Relaxed structures: LiZn

Films of LiZn with (111) faces were cut to different thicknesses. Each has the bulk's composition, and bare surfaces. The in-plane lattice was held at the bulk's, and all atoms relaxed.

The (111) surface of LiZn (Fd-3m), 3.5 Å film, relaxed in PBEsol (GPAW):
4
Lattice="4.292 0 0 -2.146 3.717 0 0 0 15.6237" pbc="T T F"
Li 0 2.478 6.425
Zn 0 0 7.812
Zn 2.146 1.239 7.812
Li 0 2.478 9.199

The (111) surface of LiZn (Fd-3m), 7.0 Å film, relaxed in PBEsol (GPAW):
8
Lattice="4.292 0 0 -2.146 3.717 0 0 0 19.122" pbc="T T F"
Li 0 2.478 6.392
Zn 0 0 7.601
Zn 2.146 1.239 8.1
Li 0 2.478 9.001
Li 0 0 10.121
Zn 2.146 1.239 11.022
Zn 0 2.478 11.521
Li 0 0 12.73

The (111) surface of LiZn (Fd-3m), 10.5 Å film, relaxed in PBEsol (GPAW):
12
Lattice="4.292 0 0 -2.146 3.717 0 0 0 22.6203" pbc="T T F"
Li 0 2.478 6.432
Zn 0 0 7.563
Zn 2.146 1.239 8.103
Li 0 2.478 9.16
Li 0 0 10.08
Zn 2.146 1.239 10.815
Zn 0 2.478 11.806
Li 0 0 12.54
Li 2.146 1.239 13.46
Zn 0 2.478 14.517
Zn 0 0 15.058
Li 2.146 1.239 16.188

The (111) surface of LiZn (Fd-3m), 14.0 Å film, relaxed in PBEsol (GPAW):
16
Lattice="4.292 0 0 -2.146 3.717 0 0 0 26.1186" pbc="T T F"
Li 0 2.478 6.378
Zn 0 0 7.543
Zn 2.146 1.239 8.067
Li 0 2.478 9.096
Li 0 0 10.089
Zn 2.146 1.239 10.799
Zn 0 2.478 11.754
Li 0 0 12.678
Li 2.146 1.239 13.44
Zn 0 2.478 14.365
Zn 0 0 15.32
Li 2.146 1.239 16.03
Li 0 2.478 17.022
Zn 0 0 18.052
Zn 2.146 1.239 18.575
Li 0 2.478 19.74
